Computed properties of Zn2AsBr (P3m1)

This crystal was derived from Cd2AsBr (P3m1; itself made from CdSe by substitution) by replacing Cd by Zn.

Structure relaxed by PBEsol in the program VASP. Relaxed separately: the machine-learned potential PET-OMat-S and PBE (GPAW).

Computing times, on virtual CPUs of a shared server
Method | k-points | One run
PBEsol (VASP) | 10×10×6 | not given
PBE (GPAW) | 10×10×6 | 93 s on 2 CPUs
r2SCAN (GPAW) | 10×10×6 | 3.4 min on 2 CPUs
PET-OMat-S | n/a | under 1 s on 1 CPU
One run is the wall time to compute the 4-atom cell from scratch, at fixed geometry with those k-points, plus any analysis of its bands, orbitals and charges, which differs between methods.

The formation energy's elemental references include the Br2 molecule.

Method | Formation energy (eV/atom) | Volume per atom (Å³) | Bulk modulus (GPa) | Highest TO phonon at Γ (cm⁻¹)
PBEsol | −0.340 | 24.97 | n/a | 259
PET-OMat-S | −0.415 | 27.52 | 18 | 255
PBE | −0.396 | 27.52 | n/a | n/a

It has no band gap in PBEsol.

At 0 K, PBEsol finds no imaginary vibration at the zone centre.

The crystal is trigonal (P3m1). Its primitive cell in JSON:
{"lattice_angstrom": [[4.1044, 0.0, 0.0], [-2.0522, 3.5545, 0.0], [0.0, 0.0, 6.8468]], "species": ["As", "Br", "Zn", "Zn"], "fractional": [[0.6667, 0.3333, 0.3985], [0.0, 0.0, 0.8764], [0.0, 0.0, 0.4209], [0.6667, 0.3333, 0.0559]]}